Relaxed structures: Ti4HgPbC2

Biaxial strain was applied to Ti4HgPbC2 in the (11-20) plane. Positive strain is tensile. The atoms and the rest of the lattice relaxed, so that the only stress is the imposed one.

Ti4HgPbC2 (P-6m2), -1% biaxial strain in the (11-20) plane, relaxed in PBEsol:
{"group": "Amm2", "cell": {"a": 13.738, "b": 3.153, "c": 5.378}, "sites": [["C", "4c", 0.252, 0, 0.6667], ["Hg", "2b", 0.5, 0, 0.9978], ["Pb", "2a", 0, 0, 0.3357], ["Ti", "4c", 0.1722, 0, 0.0004], ["Ti", "4c", 0.3317, 0, 0.3328]]}

Ti4HgPbC2 (P-6m2), -0.5% biaxial strain in the (11-20) plane, relaxed in PBEsol:
{"group": "Amm2", "cell": {"a": 13.807, "b": 3.144, "c": 5.405}, "sites": [["C", "4c", 0.252, 0, "2/3"], ["Hg", "2b", 0.5, 0, 0.999], ["Pb", "2a", 0, 0, 0.3344], ["Ti", "4c", 0.1725, 0, 0.0002], ["Ti", "4c", 0.3314, 0, 0.3331]]}

Ti4HgPbC2 (P-6m2), +0.5% biaxial strain in the (11-20) plane, relaxed in PBEsol:
{"group": "Amm2", "cell": {"a": 13.946, "b": 3.128, "c": 5.459}, "sites": [["C", "4c", 0.2519, 0, 0.3333], ["Hg", "2b", 0.5, 0, 0.9991], ["Pb", "2a", 0, 0, 0.6676], ["Ti", "4c", 0.173, 0, 0.0002], ["Ti", "4c", 0.3308, 0, 0.6665]]}

Ti4HgPbC2 (P-6m2), +1% biaxial strain in the (11-20) plane, relaxed in PBEsol:
{"group": "Amm2", "cell": {"a": 14.015, "b": 3.121, "c": 5.486}, "sites": [["C", "4c", 0.2519, 0, 0.3333], ["Hg", "2b", 0.5, 0, 0.9983], ["Pb", "2a", 0, 0, 0.6685], ["Ti", "4c", 0.1733, 0, 0.0003], ["Ti", "4c", 0.3305, 0, 0.6663]]}

Ti4HgPbC2 (P-6m2), +1% biaxial strain in the (11-20) plane, other dimensions held, relaxed in PBEsol:
{"group": "Amm2", "cell": {"a": 14.015, "b": 3.136, "c": 5.486}, "sites": [["C", "4c", 0.2519, 0, 0.3333], ["Hg", "2b", 0.5, 0, 0.9989], ["Pb", "2a", 0, 0, 0.6679], ["Ti", "4c", 0.1735, 0, 0.0002], ["Ti", "4c", 0.3304, 0, 0.6664]]}
